Relaxed structures: Al3NP2

In Al3NP2, every Al atom was replaced by Ga or In. Each began in the structure of Al3NP2, and the atoms and the lattice relaxed within its symmetry.

Al3NP2 (P63mc), relaxed in PBEsol:
{"group": "P6_3mc", "cell": {"a": 3.609, "c": 17.873}, "sites": [["Al", "2b", "1/3", "2/3", 0.019], ["Al", "2b", "1/3", "2/3", 0.3337], ["Al", "2b", "1/3", "2/3", 0.6498], ["N", "2b", "1/3", "2/3", 0.1247], ["P", "2b", "1/3", "2/3", 0.4659], ["P", "2b", "1/3", "2/3", 0.782]]}

Ga3NP2 (P63mc), relaxed in r2SCAN (doubtful):
{"group": "P6_3mc", "cell": {"a": 3.639, "c": 17.971}, "sites": [["Ga", "2b", "1/3", "2/3", 0.0149], ["Ga", "2b", "1/3", "2/3", 0.3339], ["Ga", "2b", "1/3", "2/3", 0.6534], ["N", "2b", "1/3", "2/3", 0.1239], ["P", "2b", "1/3", "2/3", 0.4643], ["P", "2b", "1/3", "2/3", 0.7846]]}

Ga3NP2 (P63mc), relaxed in PBEsol:
{"group": "P6_3mc", "cell": {"a": 3.629, "c": 17.969}, "sites": [["Ga", "2b", "1/3", "2/3", 0.0153], ["Ga", "2b", "1/3", "2/3", 0.334], ["Ga", "2b", "1/3", "2/3", 0.653], ["N", "2b", "1/3", "2/3", 0.1242], ["P", "2b", "1/3", "2/3", 0.4641], ["P", "2b", "1/3", "2/3", 0.7843]]}

In3NP2 (P63mc), relaxed in r2SCAN:
{"group": "P6_3mc", "cell": {"a": 3.962, "c": 19.572}, "sites": [["In", "2b", "1/3", "2/3", 0.0145], ["In", "2b", "1/3", "2/3", 0.334], ["In", "2b", "1/3", "2/3", 0.6533], ["N", "2b", "1/3", "2/3", 0.1254], ["P", "2b", "1/3", "2/3", 0.4638], ["P", "2b", "1/3", "2/3", 0.784]]}

In3NP2 (P63mc), relaxed in PBEsol:
{"group": "P6_3mc", "cell": {"a": 3.943, "c": 19.506}, "sites": [["In", "2b", "1/3", "2/3", 0.0146], ["In", "2b", "1/3", "2/3", 0.3341], ["In", "2b", "1/3", "2/3", 0.6532], ["N", "2b", "1/3", "2/3", 0.1256], ["P", "2b", "1/3", "2/3", 0.4637], ["P", "2b", "1/3", "2/3", 0.7839]]}

Ga3NP2 (P63mc), held on the lattice of Al3NP2, relaxed in r2SCAN:
{"group": "P6_3mc", "cell": {"a": 3.617, "c": 17.869}, "sites": [["Ga", "2b", "1/3", "2/3", 0.015], ["Ga", "2b", "1/3", "2/3", 0.3339], ["Ga", "2b", "1/3", "2/3", 0.6533], ["N", "2b", "1/3", "2/3", 0.1242], ["P", "2b", "1/3", "2/3", 0.4641], ["P", "2b", "1/3", "2/3", 0.7844]]}

Ga3NP2 (P63mc), held on the lattice of Al3NP2, relaxed in PBEsol:
{"group": "P6_3mc", "cell": {"a": 3.609, "c": 17.873}, "sites": [["Ga", "2b", "1/3", "2/3", 0.0154], ["Ga", "2b", "1/3", "2/3", 0.3341], ["Ga", "2b", "1/3", "2/3", 0.653], ["N", "2b", "1/3", "2/3", 0.1245], ["P", "2b", "1/3", "2/3", 0.464], ["P", "2b", "1/3", "2/3", 0.7841]]}
